Relaxed structures: SrCaIr2In8

In SrCaIr2In8, every Ir atom was replaced by Co, Rh or Au. Each began in the structure of SrCaIr2In8, and the atoms and the lattice relaxed within its symmetry.

SrCaCo2In8 (Pmm2), relaxed in PBEsol (VASP):
{"group": "Pmm2", "cell": {"a": 4.197, "b": 8.496, "c": 7.452}, "sites": [["Ca", "1a", 0, 0, 0.5993], ["Co", "1a", 0, 0, 0.1869], ["Co", "1b", 0, 0.5, 0.8199], ["In", "1c", 0.5, 0, 0.9353], ["In", "1d", 0.5, 0.5, 0.0568], ["In", "2g", 0, 0.2479, 0.9996], ["In", "2h", 0.5, 0.1779, 0.3101], ["In", "2h", 0.5, 0.3169, 0.6934], ["Sr", "1b", 0, 0.5, 0.3957]]}

SrCaRh2In8 (Pmm2), relaxed in PBEsol (VASP):
{"group": "Pmm2", "cell": {"a": 4.262, "b": 8.626, "c": 7.506}, "sites": [["Ca", "1a", 0, 0, 0.601], ["In", "1c", 0.5, 0, 0.9343], ["In", "1d", 0.5, 0.5, 0.0586], ["In", "2g", 0, 0.2472, 0.9985], ["In", "2h", 0.5, 0.1829, 0.3138], ["In", "2h", 0.5, 0.3122, 0.6903], ["Rh", "1a", 0, 0, 0.1959], ["Rh", "1b", 0, 0.5, 0.8114], ["Sr", "1b", 0, 0.5, 0.3935]]}

SrCaAu2In8 (Pmm2), relaxed in PBEsol (VASP):
{"group": "Pmm2", "cell": {"a": 4.611, "b": 7.941, "c": 8.177}, "sites": [["Au", "1a", 0, 0, 0.2708], ["Au", "1b", 0, 0.5, 0.7636], ["Ca", "1a", 0, 0, 0.6283], ["In", "1c", 0.5, 0, 0.9175], ["In", "1d", 0.5, 0.5, 0.0544], ["In", "2g", 0, 0.2366, 0.0021], ["In", "2h", 0.5, 0.1943, 0.3164], ["In", "2h", 0.5, 0.3057, 0.6766], ["Sr", "1b", 0, 0.5, 0.375]]}
